Relaxed structures: LaRu3Si2

The crystal structure of LaRu3Si2 was changed from P6/mmm to P63/mcm or P63/m. The composition was held, and the atoms and the lattice relaxed within each structure's symmetry.

LaRu3Si2 (P6/mmm), started as P6/mmm, relaxed in PBEsol (GPAW):
{"group": "P6/mmm", "cell": {"a": 5.607, "c": 3.609}, "sites": [["La", "1a", 0, 0, 0], ["Ru", "3g", 0, 0.5, 0.5], ["Si", "2c", "1/3", "2/3", 0]]}
